Relaxed structures: VNb4O12

In VNb4O12, one Nb atom in 8 (site 2 of 4) was replaced by Ti, Mo or Hf. All runs used one cell of 34 atoms, in which the atoms and the lattice relaxed.

VNb4O12 (P1), spin-polarized, relaxed in HSE06:
34
Lattice="-5.0474 5.5474 -0.0117 -5.1164 -5.5519 -0.0003 0.0281 -4.8827 7.622" pbc="T T T"
Nb -5.127 -5.538 0.017
Nb -2.604 -2.831 0.01
Nb -5.092 0.012 0.011
Nb -2.569 2.719 0.004
O -6.535 1.294 0.294
O -1.453 1.297 0.3
O -6.013 4.105 0.346
O -6.047 -1.445 0.352
O -4.476 -5.291 1.839
O -4.441 0.258 1.833
O -8.08 -2.467 1.939
O -2.998 -2.465 1.945
O -5.856 -3.391 3.421
O -5.821 2.159 3.416
O -6.49 -6.212 3.56
Nb -4.953 -5.14 3.594
O -6.456 -0.662 3.554
Nb -4.919 0.41 3.588
Nb -7.47 -2.532 3.665
Nb -2.388 -2.53 3.671
O -3.781 -6.538 4.249
O -3.746 -0.988 4.243
O -8.382 -4.078 4.378
O -3.3 -4.075 4.384
V -7.448 -5.687 5.345
V -2.367 -5.685 5.351
O -5.89 -4.937 5.638
O -5.856 0.613 5.633
O -7.044 -1.923 5.704
O -1.962 -1.921 5.71
O -8.508 -5.746 6.9
O -3.426 -5.744 6.906
O -4.045 -8.624 7.203
O -4.011 -3.074 7.197

VNb4O12 (P1), spin-polarized, relaxed in r2SCAN+D3(BJ)-ATM:
34
Lattice="-5.0278 5.539 0.0174 -5.0789 -5.5275 -0.0192 0.0279 -4.8354 7.5783" pbc="T T T"
Nb -5.084 -5.515 0.02
Nb -5.058 0.018 0.038
Nb -7.622 2.706 0.015
Nb -2.569 2.7 0.015
O -6 -1.473 0.376
O -1.487 1.245 0.361
O -6.541 1.25 0.36
O -5.975 4.06 0.394
O -4.371 -5.251 1.813
O -4.346 0.282 1.831
O -8.097 -2.433 1.917
O -3.043 -2.439 1.918
O -5.803 -3.322 3.364
O -5.777 2.212 3.382
O -6.465 -6.141 3.498
O -6.44 -0.608 3.516
Nb -4.915 -5.068 3.562
Nb -7.441 -2.469 3.638
Nb -2.388 -2.474 3.639
Nb -4.889 0.466 3.58
O -3.775 -6.513 4.237
O -3.75 -0.979 4.256
O -8.318 -4.035 4.375
O -3.265 -4.041 4.376
V -7.398 -5.639 5.321
V -2.344 -5.645 5.322
O -5.836 -4.875 5.604
O -5.81 0.658 5.622
O -6.965 -1.901 5.691
O -1.911 -1.906 5.692
O -8.444 -5.69 6.869
O -3.391 -5.696 6.87
O -4.058 -8.556 7.091
O -4.033 -3.022 7.109

VNb4O12 (P1), spin-polarized, relaxed in PBE0-1/3:
34
Lattice="-5.0284 5.5263 -0.0073 -5.0985 -5.5321 -0.005 0.0276 -4.8585 7.5897" pbc="T T T"
Nb -5.114 -5.518 0.005
Nb -2.597 -2.82 0.007
Nb -5.079 0.011 0.004
Nb -2.562 2.709 0.006
O -6.518 1.282 0.301
O -1.454 1.285 0.307
O -5.981 4.082 0.349
O -6.016 -1.447 0.35
O -4.456 -5.272 1.826
O -4.421 0.257 1.825
O -8.055 -2.455 1.931
O -2.991 -2.452 1.937
O -5.835 -3.374 3.402
O -5.8 2.155 3.4
O -6.473 -6.181 3.543
O -6.438 -0.652 3.542
Nb -4.932 -5.116 3.57
Nb -7.443 -2.517 3.648
Nb -4.897 0.413 3.569
Nb -2.379 -2.514 3.654
O -3.771 -6.513 4.234
O -3.736 -0.984 4.233
O -8.352 -4.063 4.359
O -3.289 -4.06 4.366
V -7.422 -5.661 5.317
V -2.358 -5.658 5.323
O -5.868 -4.913 5.614
O -5.833 0.617 5.612
O -7.016 -1.913 5.681
O -1.952 -1.91 5.687
O -8.471 -5.722 6.873
O -3.407 -5.719 6.88
O -4.033 -8.585 7.168
O -3.998 -3.056 7.167

Ti substituting for Nb (site 2 of 4) in VNb4O12 (P1), 1 in 8, spin-polarized, relaxed in HSE06:
34
Lattice="-5.02 5.5199 0.0213 -5.0288 -5.4701 -0.0273 0.0494 -4.7943 7.6223" pbc="T T T"
Nb -5.047 -5.384 0.089
Nb -4.974 0.04 0.077
Nb -2.577 2.739 0.156
O -6.478 1.284 0.313
O -5.956 4.07 0.315
O -5.946 -1.424 0.396
O -1.493 1.269 0.371
O -4.405 -5.246 1.827
O -3.019 -2.406 1.838
O -4.352 0.323 1.867
O -8.01 -2.413 1.974
O -5.745 -3.347 3.39
O -5.794 2.22 3.407
O -6.363 -0.592 3.542
O -6.426 -6.1 3.58
Ti -4.857 -5.135 3.588
Nb -2.488 -2.402 3.558
Nb -4.879 0.59 3.631
Nb -7.25 -2.456 3.705
O -3.725 -6.426 4.23
O -3.246 -3.975 4.341
O -3.728 -1.013 4.282
O -8.216 -4.052 4.398
V -2.355 -5.528 5.275
V -7.312 -5.673 5.395
O -5.811 0.69 5.624
O -5.849 -4.838 5.665
O -6.945 -1.852 5.677
O -1.861 -1.826 5.766
O -8.31 -5.584 6.861
O -3.361 -5.601 6.875
O -3.981 -8.492 7.118
O -3.969 -2.933 7.195
Nb -7.483 -2.082 7.559

Ti substituting for Nb (site 2 of 4) in VNb4O12 (P1), 1 in 8, spin-polarized, relaxed in PBEsol:
34
Lattice="-5.0265 5.5238 0.0328 -5.0106 -5.4517 -0.0283 0.0521 -4.7791 7.5719" pbc="T T T"
Nb -4.984 -5.391 0.094
Nb -4.991 0.089 0.086
Nb -2.547 2.715 0.082
O -5.955 4.04 0.349
O -5.928 -1.44 0.373
O -1.494 1.229 0.359
O -6.508 1.266 0.353
O -4.357 -5.214 1.84
O -3.04 -2.386 1.845
O -8.002 -2.386 1.927
O -4.338 0.349 1.865
O -5.7 -3.31 3.372
O -5.799 2.261 3.41
O -6.422 -6.063 3.533
O -6.373 -0.568 3.505
Ti -4.854 -5.09 3.595
Nb -7.228 -2.385 3.636
Nb -2.495 -2.368 3.593
Nb -4.872 0.636 3.64
O -3.722 -6.436 4.214
O -3.767 -0.995 4.262
O -8.189 -4.013 4.39
O -3.197 -4.013 4.367
V -7.3 -5.579 5.333
V -2.378 -5.535 5.27
O -5.784 -4.797 5.617
O -5.817 0.686 5.599
O -6.926 -1.826 5.656
O -1.886 -1.846 5.704
O -3.319 -5.57 6.823
O -8.305 -5.544 6.837
O -3.989 -8.457 7.049
O -3.996 -2.939 7.105
Nb -7.49 -2.037 7.555

Ti substituting for Nb (site 2 of 4) in VNb4O12 (P1), 1 in 8, spin-polarized, relaxed in r2SCAN:
34
Lattice="-5.0265 5.5377 0.04 -5.012 -5.4666 -0.037 0.0528 -4.7808 7.595" pbc="T T T"
Nb -5.021 -5.383 0.088
Nb -4.969 0.049 0.082
Nb -2.582 2.731 0.157
O -5.934 -1.443 0.406
O -1.519 1.238 0.405
O -6.499 1.265 0.359
O -5.947 4.058 0.353
O -4.348 -5.231 1.821
O -3.06 -2.392 1.821
O -4.313 0.351 1.866
O -8.034 -2.394 1.965
O -5.706 -3.313 3.349
O -5.798 2.273 3.397
O -6.426 -6.067 3.536
O -6.368 -0.552 3.511
Ti -4.843 -5.114 3.584
Nb -2.511 -2.375 3.552
Nb -4.874 0.648 3.628
Nb -7.215 -2.407 3.682
O -3.724 -6.433 4.229
O -3.231 -3.972 4.346
O -3.754 -0.997 4.289
O -8.184 -4.029 4.397
V -2.35 -5.523 5.263
V -7.301 -5.637 5.372
O -5.81 -4.805 5.639
O -5.798 0.719 5.622
O -6.906 -1.839 5.67
O -1.854 -1.82 5.744
O -8.289 -5.549 6.849
O -3.339 -5.588 6.856
O -3.99 -8.474 7.051
O -3.99 -2.914 7.136
Nb -7.477 -2.059 7.553

Ti substituting for Nb (site 2 of 4) in VNb4O12 (P1), 1 in 8, spin-polarized, relaxed in r2SCAN+D3(BJ)-ATM:
34
Lattice="-5.0089 5.523 0.0493 -4.9911 -5.4491 -0.0457 0.0536 -4.7542 7.5594" pbc="T T T"
Nb -5.002 -5.369 0.08
Nb -4.948 0.046 0.09
Nb -2.581 2.718 0.162
O -5.906 -1.452 0.412
O -6.485 1.247 0.378
O -1.524 1.221 0.42
O -5.919 4.034 0.369
O -4.311 -5.211 1.807
O -3.071 -2.377 1.804
O -4.278 0.359 1.862
O -8.021 -2.38 1.954
O -5.671 -3.287 3.316
O -5.779 2.292 3.377
O -6.41 -6.031 3.505
Nb -2.52 -2.35 3.531
O -6.349 -0.528 3.488
Ti -4.82 -5.089 3.561
Nb -4.852 0.679 3.616
Nb -7.177 -2.379 3.658
O -3.714 -6.415 4.214
O -3.219 -3.954 4.329
O -3.751 -0.989 4.281
O -8.147 -4.004 4.377
V -2.338 -5.499 5.235
V -7.266 -5.61 5.344
O -5.777 -4.777 5.609
O -6.862 -1.828 5.646
O -5.768 0.732 5.603
O -1.837 -1.809 5.72
O -3.318 -5.566 6.827
O -8.252 -5.524 6.819
O -3.981 -8.436 6.995
O -3.986 -2.894 7.089
Nb -7.45 -2.045 7.522

Ti substituting for Nb (site 2 of 4) in VNb4O12 (P1), 1 in 8, spin-polarized, relaxed in PBE0-1/3:
34
Lattice="-4.9976 5.4979 0.0239 -5.0144 -5.4556 -0.0298 0.0456 -4.7747 7.589" pbc="T T T"
Nb -5.041 -5.374 0.074
Nb -4.961 0.031 0.078
Nb -2.575 2.729 0.153
O -6.455 1.271 0.324
O -5.925 4.046 0.319
O -5.922 -1.429 0.4
O -1.49 1.263 0.369
O -4.389 -5.231 1.811
O -3.011 -2.393 1.832
O -4.331 0.32 1.863
O -7.989 -2.409 1.965
O -5.728 -3.336 3.371
O -5.768 2.214 3.394
Nb -2.475 -2.393 3.543
O -6.346 -0.587 3.528
O -6.411 -6.072 3.567
Ti -4.836 -5.112 3.557
Nb -4.859 0.581 3.617
Nb -7.229 -2.45 3.688
O -3.716 -6.404 4.213
O -3.242 -3.963 4.319
O -3.714 -1.01 4.267
O -8.188 -4.041 4.383
V -2.353 -5.511 5.25
V -7.282 -5.653 5.364
O -5.833 -4.82 5.646
O -5.789 0.687 5.606
O -6.918 -1.847 5.653
O -1.852 -1.816 5.74
O -8.281 -5.575 6.828
O -3.35 -5.589 6.849
O -3.97 -8.464 7.082
O -3.957 -2.928 7.161
Nb -7.461 -2.079 7.53

Mo substituting for Nb (site 2 of 4) in VNb4O12 (P1), 1 in 8, spin-polarized, relaxed in HSE06:
34
Lattice="-5.0762 5.5587 -0.029 -5.1376 -5.5565 0.019 0.03 -4.9149 7.637" pbc="T T T"
Nb -7.634 2.743 0.004
Nb -2.585 2.76 0.047
O -6.515 1.35 0.291
O -1.438 1.349 0.333
O -6.04 4.175 0.331
O -6.078 -1.427 0.383
O -4.484 0.284 1.844
O -4.495 -5.346 1.905
O -8.073 -2.463 2.005
O -3.003 -2.449 1.97
O -5.839 -3.514 3.426
O -5.913 2.147 3.432
O -6.493 -6.192 3.502
Mo -4.99 -5.263 3.529
O -6.468 -0.694 3.577
Nb -4.954 0.46 3.58
Nb -7.39 -2.583 3.718
Nb -2.496 -2.575 3.713
O -3.731 -0.98 4.234
O -3.923 -6.549 4.252
O -3.41 -4.099 4.332
O -8.412 -4.086 4.378
V -2.453 -5.721 5.309
V -7.5 -5.711 5.397
O -5.783 0.665 5.628
O -5.927 -4.985 5.659
O -7.125 -2.002 5.683
O -1.979 -1.941 5.706
O -8.51 -5.778 6.952
O -3.469 -5.794 6.982
O -3.994 -3.096 7.232
O -4.016 -8.686 7.35
Nb -0.052 -4.847 7.421
Nb -5.06 -4.923 7.624

Mo substituting for Nb (site 2 of 4) in VNb4O12 (P1), 1 in 8, spin-polarized, relaxed in PBEsol:
34
Lattice="-5.0612 5.5431 0.0018 -5.0706 -5.4936 -0.0029 0.0458 -4.8445 7.6018" pbc="T T T"
Nb -5.021 0.041 0.016
Nb -2.583 2.76 0.024
Nb -7.579 2.763 0.055
O -6.522 1.305 0.325
O -1.492 1.296 0.328
O -6.031 -1.42 0.367
O -6.001 4.103 0.392
O -4.399 0.311 1.847
O -4.461 -5.263 1.859
O -8.073 -2.402 1.948
O -3.008 -2.405 1.949
O -5.806 -3.4 3.399
O -5.824 2.206 3.431
O -6.455 -6.097 3.532
Mo -4.884 -5.099 3.547
O -6.438 -0.632 3.536
Nb -4.892 0.499 3.607
Nb -7.381 -2.458 3.663
Nb -2.408 -2.468 3.691
O -3.829 -6.505 4.263
O -3.3 -4.082 4.34
O -3.756 -0.984 4.25
O -8.315 -4.024 4.411
V -2.388 -5.69 5.289
V -7.376 -5.599 5.333
O -5.799 -4.874 5.616
O -5.815 0.662 5.635
O -7.015 -1.907 5.692
O -1.934 -1.915 5.693
O -3.378 -5.677 6.898
O -8.431 -5.633 6.867
O -4.025 -3.008 7.146
O -4.008 -8.538 7.244
Nb -0.006 -4.777 7.473

Mo substituting for Nb (site 2 of 4) in VNb4O12 (P1), 1 in 8, spin-polarized, relaxed in r2SCAN+D3(BJ)-ATM:
34
Lattice="-5.0481 5.5316 0.0111 -5.0909 -5.5127 -0.0127 0.0316 -4.8345 7.5824" pbc="T T T"
Nb -5.025 -0.008 0.007
Nb -7.597 2.731 0.044
Nb -2.585 2.739 0.049
O -6.52 1.294 0.338
O -6.01 -1.456 0.406
O -1.482 1.28 0.4
O -5.977 4.086 0.417
O -4.376 0.334 1.841
O -4.404 -5.309 1.856
O -3.064 -2.416 1.943
O -8.081 -2.414 1.967
O -6.493 -6.091 3.44
O -5.755 -3.422 3.355
O -5.868 2.225 3.413
Mo -4.931 -5.201 3.498
O -6.429 -0.624 3.505
Nb -4.905 0.557 3.569
Nb -7.314 -2.488 3.652
Nb -2.512 -2.488 3.687
O -3.908 -6.523 4.245
O -3.348 -4.085 4.326
O -3.753 -0.963 4.257
O -8.328 -4.012 4.366
V -2.391 -5.663 5.239
V -7.429 -5.612 5.348
O -5.847 -4.893 5.6
O -5.762 0.693 5.629
O -7.024 -1.921 5.657
O -1.929 -1.906 5.689
O -8.433 -5.672 6.907
O -3.404 -5.699 6.929
O -4.018 -3.006 7.123
O -4.034 -8.553 7.211
Nb -0.053 -4.778 7.426

Mo substituting for Nb (site 2 of 4) in VNb4O12 (P1), 1 in 8, spin-polarized, relaxed in PBE0-1/3:
34
Lattice="-5.0583 5.5421 -0.0293 -5.1213 -5.5415 0.0166 0.0312 -4.8996 7.606" pbc="T T T"
Nb -7.607 2.731 -0.003
Nb -2.579 2.749 0.045
O -6.494 1.34 0.301
O -1.433 1.343 0.337
O -6.016 4.159 0.321
O -6.056 -1.429 0.38
O -4.464 0.282 1.837
O -4.475 -5.334 1.898
O -8.049 -2.457 1.997
O -2.997 -2.439 1.959
O -5.814 -3.502 3.405
O -5.895 2.144 3.414
O -6.473 -6.169 3.484
Mo -4.975 -5.25 3.512
O -6.45 -0.688 3.562
Nb -4.937 0.463 3.566
Nb -7.36 -2.573 3.702
Nb -2.493 -2.566 3.694
O -3.907 -6.528 4.234
O -3.717 -0.977 4.218
O -3.407 -4.084 4.312
O -8.382 -4.076 4.358
V -2.45 -5.696 5.292
V -7.475 -5.692 5.371
O -5.905 -4.97 5.633
O -5.754 0.668 5.601
O -7.095 -2.003 5.658
O -1.971 -1.932 5.681
O -8.477 -5.764 6.925
O -3.453 -5.781 6.959
O -3.978 -3.091 7.197
O -4.001 -8.662 7.313
Nb -0.05 -4.831 7.392
Nb -5.048 -4.911 7.594

Hf substituting for Nb (site 2 of 4) in VNb4O12 (P1), 1 in 8, spin-polarized, relaxed in HSE06:
34
Lattice="-5.1188 5.5721 -0.0094 -5.073 -5.4715 -0.0405 0.1067 -4.8301 7.6689" pbc="T T T"
Nb -10.112 0.127 0.022
Nb -5.144 0.156 0.079
Nb -2.57 -2.753 0.163
O -1.451 1.301 0.236
O -6.052 -1.379 0.267
O -6.104 4.15 0.312
O -6.588 1.349 0.364
O -4.403 -5.233 1.747
O -8.138 -2.401 1.811
O -4.475 0.27 1.842
O -2.982 -2.474 1.998
O -5.923 -3.19 3.362
O -5.757 2.233 3.387
Nb -7.564 -2.409 3.529
O -6.526 -0.598 3.507
O -6.507 -6.096 3.58
Hf -4.854 -4.896 3.652
Nb -2.17 -2.466 3.725
Nb -4.937 0.359 3.675
O -3.685 -6.509 4.318
O -3.82 -0.976 4.288
O -8.37 -3.974 4.365
O -3.121 -4.031 4.443
V -7.388 -5.51 5.3
V -2.343 -5.754 5.448
O -5.914 0.65 5.588
O -5.866 -4.766 5.658
O -1.926 -1.859 5.714
O -6.969 -1.777 5.746
O -8.455 -5.591 6.864
O -3.291 -5.629 6.906
O -3.9 -8.457 7.209
O -3.962 -3.03 7.186
Nb -2.443 -2.131 7.61

Hf substituting for Nb (site 2 of 4) in VNb4O12 (P1), 1 in 8, spin-polarized, relaxed in PBEsol:
34
Lattice="-5.1028 5.5551 0.0116 -5.069 -5.4658 -0.0427 0.0875 -4.8037 7.612" pbc="T T T"
Nb -5.023 -5.411 0.031
Nb -2.555 -2.773 0.054
Nb -5.102 0.116 0.073
O -6.045 -1.42 0.303
O -1.488 1.268 0.287
O -6.078 4.107 0.325
O -6.586 1.301 0.352
O -4.382 -5.207 1.746
O -8.151 -2.391 1.841
O -4.429 0.272 1.844
O -2.99 -2.458 1.937
O -5.891 -3.147 3.376
O -5.732 2.238 3.38
O -6.508 -6.071 3.536
O -6.523 -0.568 3.502
Hf -4.862 -4.868 3.633
Nb -7.558 -2.387 3.587
Nb -2.2 -2.421 3.645
Nb -4.925 0.394 3.662
O -3.722 -6.488 4.276
O -3.806 -1 4.27
O -8.326 -4.008 4.389
O -3.113 -4.021 4.432
V -7.403 -5.541 5.299
V -2.349 -5.652 5.373
O -5.866 -4.779 5.627
O -5.868 0.675 5.586
O -1.911 -1.86 5.69
O -6.986 -1.797 5.705
O -8.428 -5.573 6.819
O -3.323 -5.592 6.864
O -3.963 -8.454 7.099
O -4.007 -2.992 7.124
Nb -2.486 -2.093 7.605

Hf substituting for Nb (site 2 of 4) in VNb4O12 (P1), 1 in 8, spin-polarized, relaxed in r2SCAN+D3(BJ)-ATM:
34
Lattice="-5.0922 5.5543 0.0308 -5.0453 -5.4531 -0.0598 0.0917 -4.7728 7.5995" pbc="T T T"
Nb -10.065 0.112 0.047
Nb -2.587 -2.76 0.133
Nb -5.119 0.149 0.083
O -6.001 -1.421 0.301
O -1.484 1.242 0.308
O -6.599 1.298 0.417
O -6.057 4.083 0.381
O -4.319 -5.192 1.722
O -8.162 -2.367 1.796
O -4.383 0.28 1.836
O -3.035 -2.456 1.975
O -5.887 -3.115 3.319
O -5.703 2.267 3.347
O -6.48 -6.023 3.5
Nb -7.555 -2.352 3.52
O -6.522 -0.53 3.475
Hf -4.829 -4.817 3.595
Nb -2.154 -2.407 3.674
Nb -4.903 0.393 3.65
O -3.711 -6.463 4.278
O -3.808 -0.975 4.292
O -3.092 -4 4.423
O -8.322 -3.939 4.361
V -7.349 -5.471 5.267
V -2.339 -5.674 5.387
O -5.815 -4.714 5.611
O -5.865 0.696 5.591
O -1.871 -1.843 5.679
O -6.931 -1.749 5.713
O -8.403 -5.55 6.82
O -3.278 -5.574 6.866
O -3.943 -8.396 7.068
O -3.994 -2.969 7.086
Nb -2.456 -2.094 7.572

Hf substituting for Nb (site 2 of 4) in VNb4O12 (P1), 1 in 8, spin-polarized, relaxed in PBE0-1/3:
34
Lattice="-5.0972 5.5492 -0.0036 -5.0576 -5.4545 -0.0437 0.1021 -4.8062 7.6386" pbc="T T T"
Nb -10.08 0.115 0.025
Nb -5.135 0.15 0.069
Nb -2.573 -2.744 0.164
O -1.448 1.291 0.242
O -6.024 -1.386 0.27
O -6.077 4.124 0.323
O -6.57 1.336 0.37
O -4.383 -5.213 1.735
O -8.118 -2.391 1.8
O -4.454 0.263 1.833
O -2.983 -2.465 1.993
O -5.906 -3.168 3.347
O -5.732 2.227 3.374
Nb -7.543 -2.395 3.512
O -6.511 -0.585 3.503
O -6.49 -6.066 3.562
Hf -4.837 -4.871 3.634
Nb -2.163 -2.452 3.712
Nb -4.916 0.361 3.652
O -3.675 -6.482 4.304
O -8.344 -3.96 4.347
O -3.805 -0.971 4.279
O -3.111 -4.007 4.428
V -7.366 -5.488 5.276
V -2.329 -5.735 5.427
O -5.846 -4.744 5.638
O -5.891 0.648 5.575
O -6.941 -1.77 5.728
O -1.914 -1.847 5.692
O -8.423 -5.578 6.841
O -3.279 -5.614 6.879
O -3.893 -8.427 7.171
O -3.953 -3.018 7.156
Nb -2.442 -2.12 7.579
